Relaxed structures: YLuAl2O6

Biaxial strain was applied to YLuAl2O6 in the (0001) plane. Positive strain is tensile. The atoms and the rest of the lattice relaxed, so that the only stress is the imposed one.

YLuAl2O6 (P-3m1), -1.2% biaxial strain in the (0001) plane, relaxed in PBEsol (VASP):
{"group": "P-3m1", "cell": {"a": 3.357, "c": 11.518}, "sites": [["Al", "2d", "1/3", "2/3", 0.2534], ["Lu", "1b", 0, 0, 0.5], ["O", "2c", 0, 0, 0.2536], ["O", "2d", "1/3", "2/3", 0.0942], ["O", "2d", "1/3", "2/3", 0.4119], ["Y", "1a", 0, 0, 0]]}

YLuAl2O6 (P-3m1), -2.4% biaxial strain in the (0001) plane, relaxed in PBEsol (VASP):
{"group": "P-3m1", "cell": {"a": 3.316, "c": 11.664}, "sites": [["Al", "2d", "1/3", "2/3", 0.2533], ["Lu", "1b", 0, 0, 0.5], ["O", "2c", 0, 0, 0.2535], ["O", "2d", "1/3", "2/3", 0.0952], ["O", "2d", "1/3", "2/3", 0.4109], ["Y", "1a", 0, 0, 0]]}

YLuAl2O6 (P-3m1), -3.6% biaxial strain in the (0001) plane, relaxed in PBEsol (VASP):
{"group": "P-3m1", "cell": {"a": 3.275, "c": 11.81}, "sites": [["Al", "2d", "1/3", "2/3", 0.2533], ["Lu", "1b", 0, 0, 0.5], ["O", "2c", 0, 0, 0.2534], ["O", "2d", "1/3", "2/3", 0.0961], ["O", "2d", "1/3", "2/3", 0.41], ["Y", "1a", 0, 0, 0]]}

YLuAl2O6 (P-3m1), -3.6% biaxial strain in the (0001) plane, other dimensions held, relaxed in PBEsol (VASP):
{"group": "P-3m1", "cell": {"a": 3.275, "c": 11.372}, "sites": [["Al", "2d", "1/3", "2/3", 0.2533], ["Lu", "1b", 0, 0, 0.5], ["O", "2c", 0, 0, 0.2535], ["O", "2d", "1/3", "2/3", 0.0949], ["O", "2d", "1/3", "2/3", 0.4113], ["Y", "1a", 0, 0, 0]]}
